Relaxed structures: ZrOS

Films of ZrOS with (100) faces were cut to different thicknesses. Each has the bulk's composition, and bare surfaces. Indices refer to the conventional cell of the ordered crystal (P4/nmm). The in-plane lattice was held at the bulk's, and all atoms relaxed.

The (100) surface of ZrOS (P4/nmm), 3.6 Å film, relaxed in PBE:
6
Lattice="3.6104 0 0 0 6.3921 0 0 0 14.8052" pbc="T T F"
S 0 2.762 5.942
O 1.805 5.754 6.686
Zr 1.805 1.483 7.438
Zr 0 4.909 7.367
O 0 0.638 8.119
S 1.805 3.63 8.863

The (100) surface of ZrOS (P4/nmm), 9.0 Å film, relaxed in PBE:
15
Lattice="3.6104 0 0 0 6.3921 0 0 0 20.2206" pbc="T T F"
O 1.805 5.477 5.796
S 0 2.422 6.531
Zr 0 5.053 6.595
O 0 0.146 8.148
Zr 1.805 1.564 8.301
S 1.805 4.194 8.457
O 1.805 0.238 10.11
S 0 2.558 10.11
Zr 0 5.367 10.11
S 1.805 4.194 11.764
Zr 1.805 1.564 11.92
O 0 0.146 12.073
Zr 0 5.053 13.625
S 0 2.422 13.69
O 1.805 5.477 14.424

The (100) surface of ZrOS (P4/nmm), 14.4 Å film, relaxed in PBE:
24
Lattice="3.6104 0 0 0 6.3921 0 0 0 25.6361" pbc="T T F"
O 1.805 5.284 5.801
S 0 2.241 6.541
Zr 0 4.871 6.602
O 0 6.35 8.141
Zr 1.805 1.38 8.304
S 1.805 4.002 8.476
O 1.805 0.033 10.063
S 0 2.381 10.138
Zr 0 5.159 10.112
O 0 0.003 11.911
Zr 1.805 1.26 11.912
S 1.805 4.019 11.927
S 0 2.373 13.709
Zr 0 5.132 13.724
O 1.805 6.389 13.725
Zr 1.805 1.233 15.524
S 1.805 4.011 15.499
O 0 6.359 15.573
S 0 2.39 17.16
Zr 0 5.012 17.332
O 1.805 0.042 17.495
Zr 1.805 1.521 19.034
S 1.805 4.152 19.095
O 0 1.108 19.835

The (100) surface of ZrOS (P4/nmm), 19.9 Å film, relaxed in PBE:
33
Lattice="3.6104 0 0 0 6.3921 0 0 0 31.0516" pbc="T T F"
O 1.805 5.366 5.801
S 0 2.324 6.542
Zr 0 4.954 6.602
O 0 0.041 8.14
Zr 1.805 1.463 8.305
S 1.805 4.085 8.476
O 1.805 0.116 10.062
S 0 2.464 10.14
Zr 0 5.242 10.111
O 0 0.089 11.907
Zr 1.805 1.34 11.914
S 1.805 4.102 11.93
O 1.805 0.086 13.717
S 0 2.467 13.723
Zr 0 5.217 13.722
O 0 0.082 15.526
Zr 1.805 1.338 15.526
S 1.805 4.091 15.526
O 1.805 0.086 17.335
S 0 2.467 17.328
Zr 0 5.217 17.33
O 0 0.089 19.145
Zr 1.805 1.34 19.138
S 1.805 4.102 19.122
S 0 2.464 20.912
Zr 0 5.242 20.941
O 1.805 0.116 20.99
S 1.805 4.085 22.575
Zr 1.805 1.463 22.747
O 0 0.041 22.911
Zr 0 4.954 24.45
S 0 2.324 24.51
O 1.805 5.366 25.251
